CaIr2SiGe (I4mm)

This crystal was built from CaCo2SiGe (I4mm) by replacing Co by Ir.

r2SCAN: meta-GGA DFT (our DFT code), gave the structure
HSE06: hybrid DFT (our DFT code), relaxed for itself

Computing times, on virtual CPUs of a shared AMD EPYC server
Method | k-points | One run
r2SCAN (our DFT code) | 10×10×10 | 89 s on 1 CPU
LAK (VASP) | 10×10×10 | not given
HSE06 (our DFT code) | 8×8×8 | 57 s on 4 CPUs
HISS (our DFT code) | 8×8×8 | 58 s on 4 CPUs
One run is the wall time to compute the 5-atom cell from scratch, at fixed geometry with those k-points, plus any analysis of its bands, orbitals and charges, which differs between methods.

The plasma energy is the unscreened one, from the bands' slopes on the Fermi surface, which was sampled on a fine grid of its own, and not on the k-mesh. It is not the plasmon's energy, which is shifted by transitions between bands. Among metals that have been measured, Drude fits to optical data mostly come within 10% of such values for simple and noble metals. They are up to about 40% lower for transition metals and their compounds, and lower still for strongly correlated ones. The mean over directions is a root mean square. Spin-orbit coupling can matter with Ir: in tests on metals with 5d elements, it lowered the plasma energy by 5% typically and 17% at most. The resistivity is only the part that phonons cause in a perfect, ordered crystal, by the Boltzmann equation with harmonic phonons and no thermal expansion. In tests, half of 74 compounds measured 1.1 to 2 times r2SCAN's value, or 1.2 to 2.1 times PBEsol's, in part from their defects. A quarter measured more, carbides often several times as much, and a few about a third less than was computed. Spin-orbit coupling is left out, and can matter with Ir: in tests with Ta, W, Re, Ir and Pt, leaving it out put the resistivity 4 to 36% low. The mean over directions is the inverse of the mean conductivity, and is near a polycrystal's value. HSE06 tends to make a metal's bands too wide and its moments too large, so a GGA is often nearer to measurement.

The crystal is tetragonal (I4mm). Its primitive cell in extended XYZ format, in Å:
5
Lattice="-4.1196 0 0 0 4.1196 0 2.0598 -2.0598 -5.086" pbc="T T T"
Si 0 0 -3.768
Ca 0 0 -0.008
Ir -2.06 0 -2.604
Ir 0 2.06 -2.604
Ge -2.06 2.06 -1.235

Property | Method and value
Formation energy (eV/atom) | r2SCAN gives −0.885, HSE06 gives −0.925
Volume per atom (Å³) | r2SCAN gives 17.26, HSE06 gives 17.17
Resistivity from phonons at 300 K (mean over directions), in μΩ cm | r2SCAN gives 13.4
Drude plasma energy (mean over directions), in eV | r2SCAN gives 4.39

It has no band gap in r2SCAN. It has none in HSE06 or HISS either.

At 0 K, r2SCAN finds no imaginary vibration in a supercell of 320 atoms.